Computed properties of VFe2Hf (Fm-3m)

This crystal was modelled from VFe2Al (Fm-3m) by replacing Al by Hf.

Method
Structure relaxed by PBEsol in the program VASP. Relaxed separately: the machine-learned potential SevenNet-0.

Computing times, on virtual CPUs of a shared server
Method | k-points | One run
PBEsol (VASP) | 12×12×12 | 2.1 min on 1 CPU
TPSS (VASP) | 12×12×12 | 2.9 min on 2 CPUs
SevenNet-0 | n/a | under 1 s on 1 CPU
One run is the wall time to compute the 4-atom cell from scratch, at fixed geometry with those k-points, plus any analysis of its bands, orbitals and charges, which differs between methods.

The plasma energy is the unscreened one, from the bands' slopes on the Fermi surface, which was sampled on a fine grid of its own, and not on the k-mesh. It is not the plasmon's energy, which is shifted by transitions between bands. Among metals that have been measured, Drude fits to optical data mostly come within 10% of such values for simple and noble metals. They are up to about 40% lower for transition metals and their compounds, and lower still for strongly correlated ones. Spin-orbit coupling can matter with Hf: in tests on metals with 5d elements, it lowered the plasma energy by 5% typically and 17% at most. Bulk VFe2Hf was computed with parallel spins. At its relaxed geometry under PBEsol, the lower of two antiparallel starts ends within 15 meV per magnetic atom, so the true order is left open.

Properties
Formation energy (eV/atom): PBEsol gives −0.187, SevenNet-0 gives −0.223
Spin moment per atom (μB): PBEsol gives 0.23
Volume per atom (Å³): PBEsol gives 13.11, SevenNet-0 gives 13.79
Drude plasma energy (mean over directions), in eV: PBEsol gives 4.18

It has no band gap in PBEsol, and the states at the Fermi level are mainly Fe d and V d.

Stability
At 0 K, PBEsol finds no imaginary vibration at the zone centre, though SevenNet-0 finds it unstable against strain.

Structure
data_VFe2Hf
_symmetry_space_group_name_H-M 'Fm-3m'
_symmetry_Int_Tables_number 225
_cell_length_a 5.942
_cell_length_b 5.942
_cell_length_c 5.942
_cell_angle_alpha 90
_cell_angle_beta 90
_cell_angle_gamma 90
loop_
_atom_site_label
_atom_site_fract_x
_atom_site_fract_y
_atom_site_fract_z
Hf1 0 0 0
V1 0 0 0.5
Fe1 0.25 0.25 0.25